Relaxed structures: Zr2WTi2C5

The Ti and W atoms of Zr2WTi2C5 were arranged in different patterns on the sites that they share. All patterns used one cell of 20 atoms with 6 of these sites, and the atoms and the lattice relaxed.

Zr2WTi2C5 (R-3m), R-3m order with 0% unlike pairs, relaxed in r2SCAN:
{"group": "R-3m", "cell": {"a": 3.171, "c": 38.879}, "sites": [["C", "3a", 0, 0, 0], ["C", "6c", 0, 0, 0.1979], ["C", "6c", 0, 0, 0.3967], ["Ti", "6c", 0, 0, 0.3019], ["W", "3b", 0, 0, 0.5], ["Zr", "6c", 0, 0, 0.0986]]}

Zr2WTi2C5 (R-3m), R-3m order with 0% unlike pairs, relaxed in PBEsol:
{"group": "R-3m", "cell": {"a": 3.146, "c": 38.597}, "sites": [["C", "3a", 0, 0, 0], ["C", "6c", 0, 0, 0.198], ["C", "6c", 0, 0, 0.3965], ["Ti", "6c", 0, 0, 0.302], ["W", "3b", 0, 0, 0.5], ["Zr", "6c", 0, 0, 0.0985]]}

Zr2WTi2C5 (R3m), R3m order with 25% unlike pairs, relaxed in r2SCAN:
{"group": "R3m", "cell": {"a": 3.172, "c": 38.871}, "sites": [["C", "3a", 0, 0, 0.0003], ["C", "3a", 0, 0, 0.1982], ["C", "3a", 0, 0, 0.396], ["C", "3a", 0, 0, 0.6036], ["C", "3a", 0, 0, 0.8015], ["Ti", "3a", 0, 0, 0.3016], ["Ti", "3a", 0, 0, 0.5002], ["W", "3a", 0, 0, 0.6981], ["Zr", "3a", 0, 0, 0.0997], ["Zr", "3a", 0, 0, 0.9008]]}

Zr2WTi2C5 (R3m), R3m order with 25% unlike pairs, relaxed in PBEsol:
{"group": "R3m", "cell": {"a": 3.148, "c": 38.595}, "sites": [["C", "3a", 0, 0, 0.1983], ["C", "3a", 0, 0, 0.3964], ["C", "3a", 0, 0, 0.6039], ["C", "3a", 0, 0, 0.8018], ["C", "3a", 0, 0, 0], ["Ti", "3a", 0, 0, 0.4998], ["Ti", "3a", 0, 0, 0.6985], ["W", "3a", 0, 0, 0.3019], ["Zr", "3a", 0, 0, 0.0992], ["Zr", "3a", 0, 0, 0.9003]]}

Zr2WTi2C5 (R-3m), R-3m order with 25% unlike pairs, relaxed in PBEsol:
{"group": "R-3m", "cell": {"a": 3.148, "c": 77.19}, "sites": [["C", "6c", 0, 0, 0.052], ["C", "6c", 0, 0, 0.1509], ["C", "6c", 0, 0, 0.25], ["C", "6c", 0, 0, 0.3491], ["C", "6c", 0, 0, 0.4482], ["Ti", "3a", 0, 0, 0], ["Ti", "3b", 0, 0, 0.5], ["Ti", "6c", 0, 0, 0.0993], ["W", "6c", 0, 0, 0.4009], ["Zr", "6c", 0, 0, 0.2003], ["Zr", "6c", 0, 0, 0.2998]]}

Zr2WTi2C5 (R3m), R3m order with 12% unlike pairs, relaxed in r2SCAN:
{"group": "R3m", "cell": {"a": 3.173, "c": 77.66}, "sites": [["C", "3a", 0, 0, 0.0993], ["C", "3a", 0, 0, 0.1983], ["C", "3a", 0, 0, 0.3016], ["C", "3a", 0, 0, 0.401], ["C", "3a", 0, 0, 0.4999], ["C", "3a", 0, 0, 0.5989], ["C", "3a", 0, 0, 0.6982], ["C", "3a", 0, 0, 0.802], ["C", "3a", 0, 0, 0.901], ["C", "3a", 0, 0, 0.9999], ["Ti", "3a", 0, 0, 0.3492], ["Ti", "3a", 0, 0, 0.6511], ["Ti", "3a", 0, 0, 0.7498], ["Ti", "3a", 0, 0, 0.849], ["W", "3a", 0, 0, 0.151], ["W", "3a", 0, 0, 0.25], ["Zr", "3a", 0, 0, 0.0495], ["Zr", "3a", 0, 0, 0.4501], ["Zr", "3a", 0, 0, 0.5494], ["Zr", "3a", 0, 0, 0.9507]]}

Zr2WTi2C5 (R3m), R3m order with 12% unlike pairs, relaxed in PBEsol:
{"group": "R3m", "cell": {"a": 3.149, "c": 77.074}, "sites": [["C", "3a", 0, 0, 0.0992], ["C", "3a", 0, 0, 0.1982], ["C", "3a", 0, 0, 0.3018], ["C", "3a", 0, 0, 0.4009], ["C", "3a", 0, 0, 0.5], ["C", "3a", 0, 0, 0.5991], ["C", "3a", 0, 0, 0.6982], ["C", "3a", 0, 0, 0.8019], ["C", "3a", 0, 0, 0.901], ["C", "3a", 0, 0, 0], ["Ti", "3a", 0, 0, 0.3492], ["Ti", "3a", 0, 0, 0.6512], ["Ti", "3a", 0, 0, 0.7497], ["Ti", "3a", 0, 0, 0.849], ["W", "3a", 0, 0, 0.151], ["W", "3a", 0, 0, 0.25], ["Zr", "3a", 0, 0, 0.0494], ["Zr", "3a", 0, 0, 0.45], ["Zr", "3a", 0, 0, 0.5494], ["Zr", "3a", 0, 0, 0.9508]]}
